HfZrSTe2Se (Cm)

This crystal was built from HfZrSTe3 (Pm; itself made from HfTe2 by substitution) by replacing 33.3% of the Te by Se in an ordered pattern.

How was it computed?
The geometry is from r2SCAN+D3(BJ) (VASP, 450 eV cutoff) under symmetry constraints. Single-point runs followed with the hybrid HSE06+D3(BJ) (VASP). Values from rev-vdW-DF2 (VASP) follow a separate relaxation.

Computing times, on virtual CPUs of a shared Intel Xeon server
Method | k-points | One run
r2SCAN+D3(BJ) (VASP) | 5×5×5 | not given
r2SCAN+D3(BJ) (GPAW) | 5×5×5 | 12 min on 8 CPUs
rev-vdW-DF2 (VASP) | 5×5×5 | not given
OFR2 (VASP) | 5×5×5 | not given
HSE06+D3(BJ) (VASP) | 3×3×3 | not given
One run is the wall time to compute the 12-atom cell from scratch, at fixed geometry with those k-points, plus any analysis of its bands, orbitals and charges, which differs between methods.

Spin-orbit coupling is left out of the properties listed below, though the crystal holds Te. The formation energy's elemental references include the S8 molecule.

Where are the atoms?
{"space_group": "Cm (No. 8)", "abc_angstrom": [13.054, 7.69, 9.216], "angles": [90, 133.82, 90], "sites": [["S", "4b", 0.3072, 0.2527, 0.8333], ["Zr", "2a", 0.988, 0, 0.9963], ["Zr", "2a", 0.4845, 0, 0.99], ["Te", "4b", 0.2127, 0.2535, 0.1621], ["Te", "2a", 0.5309, 0, 0.3449], ["Se", "2a", 0.05, 0, 0.3411], ["Se", "2a", 0.4436, 0, 0.6594], ["Te", "2a", 0.9646, 0, 0.6589], ["Hf", "4b", 0.2493, 0.2424, 0.5094]]}

Hf has 1 S at 2.52, 2 Se at 2.64 to 2.66 and 3 Te at 2.89 Å; Zr has 2 S at 2.56 to 2.57, 1 Se at 2.68 to 2.70 and 3 Te at 2.89 to 2.92 Å.

What does the calculation predict?
Method | Band gap (eV) | Formation energy (eV/atom) | Volume per atom (Å³)
r2SCAN+D3(BJ) | 0.21 | −1.363 | 27.81
HSE06+D3(BJ) | 0.44 | n/a | n/a
rev-vdW-DF2 | 0.00 | −1.187 | 27.23

The r2SCAN+D3(BJ) gap is so narrow that the bands may be crossed or inverted.